Relaxed structures: C2N4O4S3

Hydrostatic pressure was applied to C2N4O4S3. The atoms and the lattice relaxed at each pressure.

C2N4O4S3 (C2/c), at 1.5 GPa, relaxed in HSE06+D3 (VASP):
{"group": "C2/c", "cell": {"a": 13.595, "b": 8.215, "c": 8.225, "beta": 126.84}, "sites": [["C", "8f", 0.0509, 0.0339, 0.7514], ["N", "8f", 0.1005, 0.288, 0.2594], ["N", "8f", 0.1102, 0.1885, 0.7718], ["O", "8f", 0.1227, 0.2901, 0.8906], ["O", "8f", 0.1498, 0.2016, 0.6718], ["S", "4e", 0, 0.3834, 0.25], ["S", "8f", 0.1416, 0.1115, 0.2554]]}

C2N4O4S3 (C2/c), at 1.5 GPa, relaxed in rVV10 (our DFT code):
{"group": "C2/c", "cell": {"a": 13.329, "b": 8.208, "c": 8.102, "beta": 126.2}, "sites": [["C", "8f", 0.051, 0.0329, 0.3513], ["N", "8f", 0.1052, 0.2967, 0.9479], ["N", "8f", 0.1109, 0.189, 0.4513], ["O", "8f", 0.125, 0.2942, 0.3571], ["O", "8f", 0.1506, 0.2007, 0.6347], ["S", "4e", 0, 0.3924, 0.75], ["S", "8f", 0.1437, 0.1147, 0.0332]]}

C2N4O4S3 (C2/c), at 3 GPa, relaxed in HSE06+D3 (VASP):
{"group": "C2/c", "cell": {"a": 13.273, "b": 8.087, "c": 8.006, "beta": 126.49}, "sites": [["C", "8f", 0.0514, 0.0334, 0.3519], ["N", "8f", 0.1019, 0.2925, 0.9443], ["N", "8f", 0.1111, 0.1897, 0.4515], ["O", "8f", 0.1244, 0.294, 0.3565], ["O", "8f", 0.1506, 0.2019, 0.634], ["S", "4e", 0, 0.3893, 0.75], ["S", "8f", 0.1435, 0.1136, 0.0316]]}

C2N4O4S3 (C2/c), at 3 GPa, relaxed in rVV10 (our DFT code):
{"group": "C2/c", "cell": {"a": 13.018, "b": 8.102, "c": 7.923, "beta": 125.51}, "sites": [["C", "8f", 0.0515, 0.0333, 0.3525], ["N", "8f", 0.1063, 0.2993, 0.9503], ["N", "8f", 0.1115, 0.1909, 0.4532], ["O", "8f", 0.1263, 0.2983, 0.358], ["O", "8f", 0.1514, 0.2017, 0.6397], ["S", "4e", 0, 0.396, 0.75], ["S", "8f", 0.1456, 0.1153, 0.0366]]}

C2N4O4S3 (C2/c), at 4.5 GPa, relaxed in HSE06+D3 (VASP):
{"group": "C2/c", "cell": {"a": 12.965, "b": 7.999, "c": 7.849, "beta": 125.84}, "sites": [["C", "8f", 0.0518, 0.032, 0.353], ["N", "8f", 0.1026, 0.2966, 0.9465], ["N", "8f", 0.1117, 0.1894, 0.4538], ["O", "8f", 0.1256, 0.2961, 0.3582], ["O", "8f", 0.1514, 0.2004, 0.6389], ["S", "4e", 0, 0.3943, 0.75], ["S", "8f", 0.1447, 0.116, 0.0346]]}

C2N4O4S3 (C2/c), at 4.5 GPa, relaxed in rVV10 (our DFT code):
{"group": "C2/c", "cell": {"a": 12.79, "b": 8.027, "c": 7.8, "beta": 125.05}, "sites": [["C", "8f", 0.0517, 0.0321, 0.3535], ["N", "8f", 0.1067, 0.3027, 0.9524], ["N", "8f", 0.1118, 0.1905, 0.4552], ["O", "8f", 0.1273, 0.2999, 0.3598], ["O", "8f", 0.1518, 0.2002, 0.6439], ["S", "4e", 0, 0.4001, 0.75], ["S", "8f", 0.1464, 0.1173, 0.0394]]}
